Relaxed structures: CuZn

In CuZn, every Cu atom was replaced by Y, La or Au. Each began in the structure of CuZn, and the atoms and the lattice relaxed within its symmetry.

YZn (Pm-3m), relaxed in rVV10 (VASP):
{"group": "Pm-3m", "cell": {"a": 3.584}, "sites": [["Y", "1a", 0, 0, 0], ["Zn", "1b", 0.5, 0.5, 0.5]]}

YZn (Pm-3m), relaxed in vdW-DF (SIESTA):
{"group": "Pm-3m", "cell": {"a": 3.621}, "sites": [["Y", "1a", 0, 0, 0], ["Zn", "1b", 0.5, 0.5, 0.5]]}

LaZn (Pm-3m), relaxed in vdW-DF (SIESTA):
{"group": "Pm-3m", "cell": {"a": 3.828}, "sites": [["La", "1a", 0, 0, 0], ["Zn", "1b", 0.5, 0.5, 0.5]]}

AuZn (Pm-3m), held on the lattice of CuZn, relaxed in r2SCAN (our DFT code):
{"group": "Pm-3m", "cell": {"a": 2.919}, "sites": [["Au", "1a", 0, 0, 0], ["Zn", "1b", 0.5, 0.5, 0.5]]}

AuZn (Pm-3m), held on the lattice of CuZn, relaxed in vdW-DF (SIESTA):
{"group": "Pm-3m", "cell": {"a": 3.013}, "sites": [["Au", "1a", 0, 0, 0], ["Zn", "1b", 0.5, 0.5, 0.5]]}
